Crystal record: Ba2CaTa3O9 (P4/mmm)

Ba2CaTa3O9 was derived from Sr2CaRu3O9 (P4/mmm; itself made from SrRuO3 by substitution) by replacing Ru by Ta, then replacing Sr by Ba.

The geometry is from PBEsol (Quantum ESPRESSO, 50 Ry cutoff) under symmetry constraints. Values from the machine-learned potential MACE-MPA-0 follow a separate relaxation.

Computing times, on virtual CPUs of a shared server
Method | k-points | One run
PBEsol (Quantum ESPRESSO) | 8×8×3 | 2.9 min on 8 CPUs
MACE-MPA-0 | n/a | under 1 s on 1 CPU
One run is the wall time to compute the 15-atom cell from scratch, at fixed geometry with those k-points, plus any analysis of its bands, orbitals and charges, which differs between methods.

The density of states is a broadened average over interpolated bands, and can be 20% or more from the value at the Fermi level itself. The orbitals' densities at the program's own Fermi level add up to more than the PBEsol density of states. Two such values in three are over 10% too low, and some by half.

The crystal is tetragonal (P4/mmm). Its primitive cell in POSCAR format:
Ba2CaTa3O9
1.0
4.0406 0 0
0 4.0406 0
0 0 12.1652
O Ca Ba Ta
9 1 2 3
Direct
0.5 0 0
0 0 0.1691
0 0.5 0
0.5 0 0.3415
0 0 0.5
0 0.5 0.3415
0.5 0 0.6585
0 0 0.8309
0 0.5 0.6585
0.5 0.5 0.5
0.5 0.5 0.1689
0.5 0.5 0.8311
0 0 0
0 0 0.3376
0 0 0.6624

Property | PBEsol | MACE-MPA-0
Formation energy (eV/atom) | −2.947 | −2.969
Volume per atom (Å³) | 13.24 | 13.73
Bulk modulus (GPa) | n/a | 170
Density of states within 0.4 eV of E_F (states/eV per atom) | 0.22 | n/a

It has no band gap in PBEsol, and the states at the Fermi level are mainly Ta d.

At 0 K, MACE-MPA-0 finds it unstable, with imaginary vibration at the zone centre (down to 110i cm⁻¹).